Relaxed structures: Ti4TaRu3Cu2

One point defect at a time was put into Ti4TaRu3Cu2: Ti vacancy (site 1 of 4); Cu vacancy (14-fold site); Cu-on-Ru antisite (site 1 of 3). The perfect cell has 30 atoms. Its lattice was held, and the atoms relaxed.

Ti4TaRu3Cu2 (Cm), relaxed in r2SCAN:
{"group": "Cm", "cell": {"a": 7.552, "b": 4.36, "c": 9.236, "beta": 105.82}, "sites": [["Cu", "2a", 0.2028, 0.5, 0.1086], ["Cu", "2a", 0.4989, 0, 0.4962], ["Ru", "2a", 0.0996, 0, 0.2986], ["Ru", "2a", 0.3004, 0, 0.9014], ["Ru", "2a", 0.3986, 0.5, 0.6959], ["Ta", "2a", 0.499, 0.5, 0.9973], ["Ti", "2a", 0.0989, 0.5, 0.7967], ["Ti", "2a", 0.2003, 0, 0.6005], ["Ti", "2a", 0.3014, 0.5, 0.4039], ["Ti", "2a", 0.4001, 0, 0.2007]]}

Ti4TaRu3Cu2 (Cm), relaxed in PBEsol:
{"group": "Cm", "cell": {"a": 7.508, "b": 4.335, "c": 9.17, "beta": 105.84}, "sites": [["Cu", "2a", 0.0009, 0.5, 0.5034], ["Cu", "2a", 0.2972, 0, 0.891], ["Ru", "2a", 0.1016, 0, 0.3046], ["Ru", "2a", 0.1999, 0.5, 0.0994], ["Ru", "2a", 0.4002, 0.5, 0.701], ["Ta", "2a", 0.0012, 0, 0.0032], ["Ti", "2a", 0.1, 0.5, 0.7995], ["Ti", "2a", 0.1985, 0, 0.5961], ["Ti", "2a", 0.2995, 0.5, 0.3988], ["Ti", "2a", 0.4011, 0, 0.203]]}

A neutral Ti vacancy (site 1 of 4) in Ti4TaRu3Cu2 (Cm), 30-atom cell, relaxed in r2SCAN:
29
Lattice="0 7.5521 0 6.5403 3.7761 0 -2.1801 -1.2587 -8.8866" pbc="T T T"
Ta -0.057 2.484 -8.874
Ta -2.124 6.259 -8.871
Ta 2.178 6.359 -8.871
Ru -0.001 0 -7.97
Ru 2.182 3.777 -8.023
Ru 4.36 7.551 -7.97
Ti 2.178 1.283 -7.112
Ti 0.02 5.021 -7.112
Ti 4.338 5.022 -7.094
Ru -0.013 2.51 -6.166
Ru 2.179 6.304 -6.167
Ru 4.369 10.063 -6.167
Ti 2.169 3.77 -5.363
Ti 0.007 7.545 -5.304
Ti 4.358 7.562 -5.304
Cu 2.177 1.266 -4.442
Cu 0.005 5.028 -4.442
Cu 4.354 5.031 -4.447
Ti -0.018 2.507 -3.528
Ti 4.358 2.538 -3.532
Ti 2.197 6.281 -3.532
Ru 2.102 3.731 -2.68
Ru 0.077 7.509 -2.673
Ru 4.361 7.64 -2.673
Ti 2.182 1.259 -1.77
Ti 0.002 5.036 -1.77
Cu 4.361 2.854 -1.003
Cu 2.472 6.126 -1.003
Cu 6.27 6.137 -0.984

A neutral Ti vacancy (site 1 of 4) in Ti4TaRu3Cu2 (Cm), 30-atom cell, relaxed in PBEsol:
29
Lattice="0 7.5084 0 6.5024 3.7542 0 -2.1675 -1.2514 -8.8219" pbc="T T T"
Ta -0.081 2.456 -8.8
Ta -2.091 6.21 -8.796
Ta 2.165 6.346 -8.796
Ru 2.175 3.758 -7.961
Ru -0.006 0.001 -7.888
Ru 4.333 7.503 -7.888
Ti 2.161 1.285 -7.077
Ti 0.026 4.984 -7.077
Ti 4.305 4.988 -7.029
Ru -0.013 2.495 -6.111
Ru 2.159 6.269 -6.113
Ru 4.341 9.998 -6.113
Ti 2.158 3.749 -5.325
Ti -0.003 7.502 -5.266
Ti 4.328 7.509 -5.266
Cu 2.155 1.261 -4.415
Cu 0.002 4.99 -4.415
Cu 4.322 4.998 -4.346
Ti -0.013 2.495 -3.503
Ti 4.328 2.501 -3.517
Ti 2.163 6.252 -3.517
Ru 2.098 3.714 -2.668
Ru 0.059 7.481 -2.658
Ru 4.34 7.573 -2.658
Ti 0 5.02 -1.745
Ti 2.18 8.753 -1.745
Cu 4.333 2.977 -1.051
Cu 2.577 6.018 -1.051
Cu 6.187 6.075 -0.995

A neutral Cu vacancy (14-fold site) in Ti4TaRu3Cu2 (Cm), 30-atom cell, relaxed in r2SCAN:
29
Lattice="0 7.5521 0 6.5403 3.7761 0 -2.1801 -1.2587 -8.8866" pbc="T T T"
Ru -0.035 -0.02 -8.011
Ru 2.182 3.809 -8.009
Ru 4.39 7.537 -8.009
Ti 2.179 1.258 -7.126
Ti -0.001 5.034 -7.088
Ti 4.359 5.035 -7.088
Ru 0.009 2.512 -6.189
Ru 4.352 2.513 -6.154
Ru 2.179 6.304 -6.189
Ti 0.003 0.002 -5.341
Ti 2.178 3.777 -5.34
Ti 4.36 7.55 -5.34
Cu 2.193 1.266 -4.444
Cu -0.014 5.044 -4.415
Cu 4.361 5.018 -4.415
Ti 0.004 2.517 -3.581
Ti 2.182 6.297 -3.581
Ti 4.359 2.517 -3.499
Ru 0.04 0.023 -2.664
Ru 2.143 3.799 -2.665
Ru 4.362 7.509 -2.665
Ti 2.241 1.294 -1.765
Ti 4.361 4.963 -1.759
Ti -0.062 5.071 -1.759
Cu 0.001 2.515 -0.946
Cu 2.178 6.296 -0.946
Ta 2.234 3.744 -0.007
Ta 6.485 3.744 0
Ta 4.359 7.615 -0.007

A neutral Cu vacancy (14-fold site) in Ti4TaRu3Cu2 (Cm), 30-atom cell, relaxed in PBEsol:
29
Lattice="0 7.5084 0 6.5024 3.7542 0 -2.1675 -1.2514 -8.8219" pbc="T T T"
Ta 4.277 2.469 -8.82
Ru -0.039 -0.022 -7.945
Ru 2.169 3.791 -7.942
Ru 4.368 7.491 -7.942
Ti 2.167 1.251 -7.081
Ti -0.001 5.004 -7.039
Ti 4.333 5.005 -7.039
Ru 0.009 2.496 -6.14
Ru 4.327 2.498 -6.103
Ru 2.166 6.268 -6.14
Ti 0.004 0.002 -5.308
Ti 2.165 3.755 -5.306
Ti 4.334 7.506 -5.306
Cu 2.181 1.259 -4.419
Cu -0.016 5.018 -4.385
Cu 4.338 4.986 -4.385
Ti 0.004 2.503 -3.555
Ti 2.17 6.26 -3.555
Ti 4.334 2.502 -3.465
Ru 0.045 0.026 -2.651
Ru 2.126 3.781 -2.651
Ru 4.338 7.459 -2.651
Ti 2.236 1.291 -1.749
Ti 4.336 4.926 -1.741
Ti -0.068 5.046 -1.741
Cu 0.001 2.499 -0.944
Cu 2.165 6.26 -0.944
Ta 2.223 3.721 -0.005
Ta 4.334 7.573 -0.005

A neutral Cu-on-Ru antisite (site 1 of 3) in Ti4TaRu3Cu2 (Cm), 30-atom cell, relaxed in r2SCAN:
30
Lattice="0 7.5521 0 6.5403 3.7761 0 -2.1801 -1.2587 -8.8866" pbc="T T T"
Ta 0 2.515 -8.859
Ta 4.358 2.518 -8.859
Ta 2.183 6.295 -8.883
Ru -0.002 -0.001 -8.003
Ru 2.179 3.775 -8.003
Ru 4.361 7.553 -8.005
Ti 0.002 5.036 -7.08
Ti 4.355 5.039 -7.081
Ti 2.181 8.805 -7.081
Ru 0.001 2.516 -6.185
Ru 4.36 2.519 -6.185
Ru 2.179 6.293 -6.185
Ti 2.18 3.777 -5.341
Ti 0.001 7.552 -5.341
Ti 4.357 7.55 -5.336
Cu 2.176 1.258 -4.423
Cu 0.006 5.038 -4.427
Cu 4.358 5.032 -4.423
Ti 0.002 2.515 -3.576
Ti 4.359 2.52 -3.576
Ti 2.179 6.293 -3.567
Ru 0 -0.001 -2.654
Ru 2.18 3.776 -2.654
Cu 4.366 7.556 -2.688
Ti 0.002 5.036 -1.794
Ti 4.359 5.037 -1.788
Ti 2.181 8.809 -1.788
Cu -0.002 2.522 -0.953
Cu 4.363 10.066 -0.953
Cu 2.179 6.293 -0.938

A neutral Cu-on-Ru antisite (site 1 of 3) in Ti4TaRu3Cu2 (Cm), 30-atom cell, relaxed in PBEsol:
30
Lattice="0 7.5084 0 6.5024 3.7542 0 -2.1675 -1.2514 -8.8219" pbc="T T T"
Ta 0 2.5 -8.789
Ta 4.333 2.504 -8.789
Ta 2.17 6.258 -8.818
Ru -0.003 -0.001 -7.937
Ru 2.166 3.752 -7.937
Ru 4.337 7.509 -7.941
Ti 0.003 5.007 -7.03
Ti 4.329 5.009 -7.032
Ti 2.168 8.753 -7.032
Ru 0.001 2.501 -6.133
Ru 4.334 2.505 -6.133
Ru 2.165 6.256 -6.136
Ti 2.168 3.756 -5.306
Ti 0.002 7.508 -5.306
Ti 4.331 7.506 -5.309
Cu 0.002 5.007 -4.396
Cu 4.333 5.006 -4.392
Cu 2.167 8.758 -4.392
Ti 0.005 2.499 -3.55
Ti 4.335 2.509 -3.55
Ti 2.163 6.255 -3.54
Cu 4.342 7.513 -2.686
Ru 0 0 -2.637
Ru 2.167 3.755 -2.637
Ti 0 5.006 -1.777
Ti 4.333 5.011 -1.77
Ti 2.171 8.756 -1.77
Cu 0.002 2.505 -0.951
Cu 4.338 10.012 -0.951
Cu 2.161 6.253 -0.934
